Monoclinic CaInAlCl4F2 from first principles

CaInAlCl4F2 was derived from CaInAlF6 (P312) by replacing 66.7% of the F by Cl in an ordered pattern.

Structure relaxed by r2SCAN in our DFT code. Relaxed separately: the hybrid HSE06 (VASP) and PBEsol (our DFT code).

Computing times, on virtual CPUs of a shared AMD EPYC server
Method | k-points | One run
r2SCAN (our DFT code) | 6×6×5 | 97 s on 1 CPU
PBEsol (our DFT code) | 6×6×5 | 69 s on 1 CPU
r2SCAN+rVV10 (our DFT code) | 6×6×5 | 2.1 min on 2 CPUs
HISS (our DFT code) | 3×3×3 | 77 s on 1 CPU
HSE06 (VASP) | 3×3×3 | not given
One run is the wall time to compute the 9-atom cell from scratch, at fixed geometry with those k-points, plus any analysis of its bands, orbitals and charges, which differs between methods. Semilocal runs correct the energies, forces and stresses of HISS (our DFT code) and HSE06 (VASP) for a coarse k-mesh, and a single run's time leaves them out.

The HSE06 k-mesh is coarse, which can put its gap about 0.05 eV off.

Band gap (eV): r2SCAN gives 4.74, HSE06 gives 5.38, PBEsol gives 4.20
Formation energy (eV/atom): r2SCAN gives −2.443, HSE06 gives −2.308, PBEsol gives −2.219
Volume per atom (Å³): r2SCAN gives 24.70, HSE06 gives 25.51, PBEsol gives 24.15
Harmonic-mean electron mass (m_e): PBEsol gives 0.664
Long-wavelength refractive index: r2SCAN gives 1.68, PBEsol gives 1.74

In r2SCAN the valence edge is mainly In s and Cl p; the conduction edge is mainly In p. OptPBE-vdW in the program VASP disagrees on the harmonic-mean electron mass, giving 1.445 m_e. r2SCAN+rVV10 in our DFT code disagrees on the harmonic-mean electron mass, giving 1.305 m_e.

At 0 K, r2SCAN finds a vibration that is very soft or unstable. Its r2SCAN energy of mixing from CaInAlF6 and CaInAlCl6 in the P312 structure is −22 meV/atom.

Monoclinic, C2 (No. 5), with a = 5.885 Å, b = 11.225 Å, c = 6.854 Å, β = 101.0°
Cl 4c (0.073, 0.4765, 0.768), 4c (0.063, 0.1808, 0.772)
F 4c (0.296, 0.3376, 0.107)
Al 2a (0, 0.3260, 0)
Ca 2a (0, 0.9860, 0)
In 2b (0, 0.6982, 1/2)

Ca has 4 Cl at 2.71 to 2.75 and 2 F at 2.26 Å; Al has 4 Cl at 2.33 to 2.41 and 2 F at 1.76 Å; In has 6 Cl at 3.08 to 3.48 Å.